Relaxed structures: PtLi7

Biaxial strain was applied to PtLi7 in the (001) plane. Positive strain is tensile. The atoms and the rest of the lattice relaxed, so that the only stress is the imposed one.

PtLi7 (Fm-3m), relaxed in PBEsol (VASP):
{"group": "Fm-3m", "cell": {"a": 7.857}, "sites": [["Li", "4a", 0, 0, 0], ["Li", "24d", 0, 0.25, 0.25], ["Pt", "4b", 0, 0, 0.5]]}

PtLi7 (Fm-3m), relaxed in LDA (GPAW):
{"group": "Fm-3m", "cell": {"a": 7.757}, "sites": [["Li", "4a", 0, 0, 0], ["Li", "24d", 0, 0.25, 0.25], ["Pt", "4b", 0, 0, 0.5]]}

PtLi7 (Fm-3m), relaxed in MS2 (GPAW):
{"group": "Fm-3m", "cell": {"a": 7.901}, "sites": [["Li", "4a", 0, 0, 0], ["Li", "24d", 0, 0.25, 0.25], ["Pt", "4b", 0, 0, 0.5]]}

PtLi7 (Fm-3m), relaxed in MS-B86bl (VASP):
{"group": "Fm-3m", "cell": {"a": 7.95}, "sites": [["Li", "4a", 0, 0, 0], ["Li", "24d", 0, 0.25, 0.25], ["Pt", "4b", 0, 0, 0.5]]}

PtLi7 (Fm-3m), +1% biaxial strain in the (001) plane, relaxed in r2SCAN (VASP):
{"group": "I4/mmm", "cell": {"a": 5.651, "c": 7.8}, "sites": [["Li", "2a", 0, 0, 0], ["Li", "4c", 0, 0.5, 0], ["Li", "8f", 0.25, 0.25, 0.25], ["Pt", "2b", 0, 0, 0.5]]}

PtLi7 (Fm-3m), +1% biaxial strain in the (001) plane, relaxed in PBEsol (VASP):
{"group": "I4/mmm", "cell": {"a": 5.611, "c": 7.727}, "sites": [["Li", "2a", 0, 0, 0], ["Li", "4c", 0, 0.5, 0], ["Li", "8f", 0.25, 0.25, 0.25], ["Pt", "2b", 0, 0, 0.5]]}

PtLi7 (Fm-3m), +1% biaxial strain in the (001) plane, relaxed in LDA (GPAW):
{"group": "I4/mmm", "cell": {"a": 5.542, "c": 7.634}, "sites": [["Li", "2a", 0, 0, 0], ["Li", "4c", 0, 0.5, 0], ["Li", "8f", 0.25, 0.25, 0.25], ["Pt", "2b", 0, 0, 0.5]]}

PtLi7 (Fm-3m), +1% biaxial strain in the (001) plane, relaxed in MS-B86bl (VASP):
{"group": "I4/mmm", "cell": {"a": 5.677, "c": 7.807}, "sites": [["Li", "2a", 0, 0, 0], ["Li", "4c", 0, 0.5, 0], ["Li", "8f", 0.25, 0.25, 0.25], ["Pt", "2b", 0, 0, 0.5]]}

PtLi7 (Fm-3m), +2% biaxial strain in the (001) plane, relaxed in r2SCAN (VASP) (doubtful):
{"group": "I4/mmm", "cell": {"a": 5.707, "c": 7.63}, "sites": [["Li", "2a", 0, 0, 0], ["Li", "4c", 0, 0.5, 0], ["Li", "8f", 0.25, 0.25, 0.25], ["Pt", "2b", 0, 0, 0.5]]}

PtLi7 (Fm-3m), +2% biaxial strain in the (001) plane, relaxed in PBEsol (VASP):
{"group": "I4/mmm", "cell": {"a": 5.667, "c": 7.591}, "sites": [["Li", "2a", 0, 0, 0], ["Li", "4c", 0, 0.5, 0], ["Li", "8f", 0.25, 0.25, 0.25], ["Pt", "2b", 0, 0, 0.5]]}

PtLi7 (Fm-3m), +2% biaxial strain in the (001) plane, relaxed in LDA (GPAW):
{"group": "I4/mmm", "cell": {"a": 5.597, "c": 7.505}, "sites": [["Li", "2a", 0, 0, 0], ["Li", "4c", 0, 0.5, 0], ["Li", "8f", 0.25, 0.25, 0.25], ["Pt", "2b", 0, 0, 0.5]]}

PtLi7 (Fm-3m), +2% biaxial strain in the (001) plane, relaxed in MS-B86bl (VASP):
{"group": "I4/mmm", "cell": {"a": 5.733, "c": 7.671}, "sites": [["Li", "2a", 0, 0, 0], ["Li", "4c", 0, 0.5, 0], ["Li", "8f", 0.25, 0.25, 0.25], ["Pt", "2b", 0, 0, 0.5]]}

PtLi7 (Fm-3m), +3% biaxial strain in the (001) plane, relaxed in r2SCAN (VASP) (doubtful):
{"group": "I4/mmm", "cell": {"a": 5.763, "c": 7.496}, "sites": [["Li", "2a", 0, 0, 0], ["Li", "4c", 0, 0.5, 0], ["Li", "8f", 0.25, 0.25, 0.25], ["Pt", "2b", 0, 0, 0.5]]}

PtLi7 (Fm-3m), +3% biaxial strain in the (001) plane, relaxed in PBEsol (VASP):
{"group": "I4/mmm", "cell": {"a": 5.723, "c": 7.47}, "sites": [["Li", "2a", 0, 0, 0], ["Li", "4c", 0, 0.5, 0], ["Li", "8f", 0.25, 0.25, 0.25], ["Pt", "2b", 0, 0, 0.5]]}

PtLi7 (Fm-3m), +3% biaxial strain in the (001) plane, relaxed in LDA (GPAW):
{"group": "I4/mmm", "cell": {"a": 5.651, "c": 7.377}, "sites": [["Li", "2a", 0, 0, 0], ["Li", "4c", 0, 0.5, 0], ["Li", "8f", 0.25, 0.25, 0.25], ["Pt", "2b", 0, 0, 0.5]]}

PtLi7 (Fm-3m), +3% biaxial strain in the (001) plane, relaxed in MS2 (GPAW):
{"group": "I4/mmm", "cell": {"a": 5.755, "c": 7.511}, "sites": [["Li", "2a", 0, 0, 0], ["Li", "4c", 0, 0.5, 0], ["Li", "8f", 0.25, 0.25, 0.25], ["Pt", "2b", 0, 0, 0.5]]}

PtLi7 (Fm-3m), +3% biaxial strain in the (001) plane, relaxed in MS-B86bl (VASP):
{"group": "I4/mmm", "cell": {"a": 5.79, "c": 7.469}, "sites": [["Li", "2a", 0, 0, 0], ["Li", "4c", 0, 0.5, 0], ["Li", "8f", 0.25, 0.25, 0.25], ["Pt", "2b", 0, 0, 0.5]]}

PtLi7 (Fm-3m), +3% biaxial strain in the (001) plane, other dimensions held, relaxed in r2SCAN (VASP):
{"group": "I4/mmm", "cell": {"a": 5.763, "c": 7.913}, "sites": [["Li", "2a", 0, 0, 0], ["Li", "4c", 0, 0.5, 0], ["Li", "8f", 0.25, 0.25, 0.25], ["Pt", "2b", 0, 0, 0.5]]}

PtLi7 (Fm-3m), +3% biaxial strain in the (001) plane, other dimensions held, relaxed in PBEsol (VASP):
{"group": "I4/mmm", "cell": {"a": 5.723, "c": 7.857}, "sites": [["Li", "2a", 0, 0, 0], ["Li", "4c", 0, 0.5, 0], ["Li", "8f", 0.25, 0.25, 0.25], ["Pt", "2b", 0, 0, 0.5]]}

PtLi7 (Fm-3m), +3% biaxial strain in the (001) plane, other dimensions held, relaxed in LDA (GPAW):
{"group": "I4/mmm", "cell": {"a": 5.651, "c": 7.76}, "sites": [["Li", "2a", 0, 0, 0], ["Li", "4c", 0, 0.5, 0], ["Li", "8f", 0.25, 0.25, 0.25], ["Pt", "2b", 0, 0, 0.5]]}

PtLi7 (Fm-3m), +3% biaxial strain in the (001) plane, other dimensions held, relaxed in MS-B86bl (VASP):
{"group": "I4/mmm", "cell": {"a": 5.79, "c": 7.949}, "sites": [["Li", "2a", 0, 0, 0], ["Li", "4c", 0, 0.5, 0], ["Li", "8f", 0.25, 0.25, 0.25], ["Pt", "2b", 0, 0, 0.5]]}
